Cs8AsPI2 (C2/m)

This crystal was built from Cs4AsI (C2/m) by replacing 50% of the As by P in an ordered pattern.

r2SCAN: meta-GGA DFT (our DFT code), gave the structure
HSE06: hybrid DFT (VASP), at the r2SCAN geometry
PBEsol: plane-wave DFT (our DFT code), relaxed for itself
PET-OMat-S: machine-learned potential, relaxed for itself

Computing times, on virtual CPUs of a shared AMD EPYC server
Method | k-points | One run
r2SCAN (our DFT code) | 5×5×3 | 2.2 min on 2 CPUs
PBEsol (our DFT code) | 5×5×3 | 2.4 min on 1 CPU
LAK (VASP) | 5×5×3 | not given
mBEEF (VASP) | 5×5×3 | not given
M06-SX (VASP) | 3×3×2 | not given
HSE06 (VASP) | 3×3×2 | not given
PET-OMat-S | n/a | under 1 s on 1 CPU
One run is the wall time to compute the 12-atom cell from scratch, at fixed geometry with those k-points, plus any analysis of its bands, orbitals and charges, which differs between methods.

Spin-orbit coupling is left out of the properties listed below, though the crystal holds I. The formation energy's elemental references include the I2 molecule and orthorhombic P.

The crystal is monoclinic (C2/m). Its primitive cell in POSCAR format:
Cs8AsPI2
1.0
0 -6.3267 0
-1.8737 3.1634 -10.0213
10.9617 0 -0.049
P As I Cs
1 1 2 8
Direct
0 0 0
0.5 0 0.5
0.7493 0.4987 0.2487
0.2507 0.5013 0.7513
0.8327 0.6655 0.9445
0.3291 0.6582 0.4427
0.6709 0.3418 0.5573
0.1673 0.3345 0.0555
0.9593 0.9185 0.3168
0.4589 0.9178 0.8225
0.5411 0.0822 0.1775
0.0407 0.0815 0.6832

At 0 K, r2SCAN finds no imaginary vibration at the zone centre.

Property | r2SCAN | HSE06 | PBEsol | PET-OMat-S
Band gap (eV) | 0.13 | 0.40 | 0.00 | n/a
Formation energy (eV/atom) | −0.864 | n/a | −0.731 | −0.704
Volume per atom (Å³) | 57.96 | n/a | 54.67 | 60.27
Bulk modulus (GPa) | n/a | n/a | 8 | 6
Shear modulus (GPa) | n/a | n/a | 3 | 2
Debye temperature from elasticity (K) | n/a | n/a | 86 | 71

The r2SCAN gap is so narrow that the bands may be crossed or inverted.